Computed properties of Mg5ZnSe5Te (P3)

Mg5ZnSe5Te was built from Cd5ZnSe5Te (P3; itself made from CdSe by substitution) by replacing Cd by Mg.

Method
The geometry is from r2SCAN (VASP, 450 eV cutoff) under symmetry constraints. Single-point runs followed with the hybrid HSE06 (VASP). Values from PBEsol (Quantum ESPRESSO) and the machine-learned potential PET-OMat-S follow a separate relaxation.

Computing times, on virtual CPUs of a shared Intel Xeon server
Method | k-points | One run
r2SCAN (VASP) | 4×4×3 | not given
r2SCAN (GPAW) | 4×4×3 | 12 min on 4 CPUs
PBEsol (Quantum ESPRESSO) | 4×4×3 | not given
ωB97X (VASP) | 2×2×2 | not given
HSE06 (VASP) | 2×2×2 | not given
PET-OMat-S | n/a | under 1 s on 1 CPU
One run is the wall time to compute the 12-atom cell from scratch, at fixed geometry with those k-points, plus any analysis of its bands, orbitals and charges, which differs between methods.

Spin-orbit coupling is left out of the properties listed below, though the crystal holds Te.

Structure
Trigonal, P3 (No. 143), with a = 7.343 Å, c = 6.863 Å
Zn 1a (0, 0, 0.002)
Se 3d (0.3230, 0.3163, 0.881), 1a (0, 0, 0.363), 1c (2/3, 1/3, 0.378)
Mg 3d (0.3298, 0.3097, 0.506), 1b (1/3, 2/3, 0.972), 1c (2/3, 1/3, 0.003)
Te 1b (1/3, 2/3, 0.378)

Zn has 4 Se at 2.48 to 2.49 Å.

Properties
Property | Method and value
Band gap (eV) | r2SCAN gives 2.86, HSE06 gives 3.20, PBEsol gives 2.11
Formation energy (eV/atom) | r2SCAN gives −1.282, PBEsol gives −1.041, PET-OMat-S gives −1.087
Volume per atom (Å³) | r2SCAN gives 26.71, PBEsol gives 26.52, PET-OMat-S gives 27.51
Bulk modulus (GPa) | PET-OMat-S gives 44
Harmonic-mean electron mass (m_e) | r2SCAN gives 0.206
Harmonic-mean hole mass (m_e) | r2SCAN gives 0.58

In r2SCAN the gap is direct; the valence edge is mainly Se p and Te p; the conduction edge is mainly Se s, Mg s and Zn s. ωB97X typically makes a semiconductor's gap 4.2 eV too wide. The hybrid ωB97X in the program VASP disagrees on the band gap, giving 7.61 eV.

Stability
At 0 K, PET-OMat-S finds no imaginary vibration in a supercell of 24 atoms.